Ir2PtGa3 (P4/mmm)

This crystal was built from Ru2PtGa3 (P4/mmm) by replacing Ru by Ir.

Method
GPAW relaxed the cell in PBEsol, with GPAW's PBE PAW data sets, plane waves to 650 eV, Gaussian smearing of 0.1 eV. That geometry also served for the hybrid HSE06 (VASP).

Computing times, on virtual CPUs of a shared Intel Xeon server
Method | k-points | One run
PBEsol (GPAW) | 12×12×4 | 2.6 min on 2 CPUs
r2SCAN (VASP) | 12×12×4 | not given
MS-PBEl (VASP) | 12×12×4 | not given
HSE06 (VASP) | 12×12×4 | not given
One run is the wall time to compute the 6-atom cell from scratch, at fixed geometry with those k-points, plus any analysis of its bands, orbitals and charges, which differs between methods. HSE06 (VASP) takes its exact exchange from every second k-point along each axis.

A machine-learned potential finds that this structure, once disturbed, distorts and gains at least 23 meV per atom. HSE06 tends to make a metal's bands too wide and its moments too large, so a GGA is often nearer to measurement. The density of states is a broadened average over interpolated bands, and can be 20% or more from the value at the Fermi level itself.

Structure
The crystal is tetragonal (P4/mmm). Its primitive cell in fractional coordinates:
a, b, c = 3.113, 3.113, 8.77 Å; α, β, γ = 90°, 90°, 90°
Ga 0.5 0.5 0.5
Ga 0.5 0.5 0.1687
Ga 0.5 0.5 0.8313
Ir 0 0 0.3325
Ir 0 0 0.6675
Pt 0 0 0

Properties
Method | Formation energy (eV/atom) | Volume per atom (Å³) | Density of states at E_F (states/eV per atom)
PBEsol | −0.427 | 14.16 | 0.51
HSE06 | n/a | n/a | 0.34

It has no band gap in PBEsol, and the states at the Fermi level are mainly Ir d. It has none in HSE06 either. The machine-learned potential SevenNet-0 has no result, as it relaxes the crystal to another structure.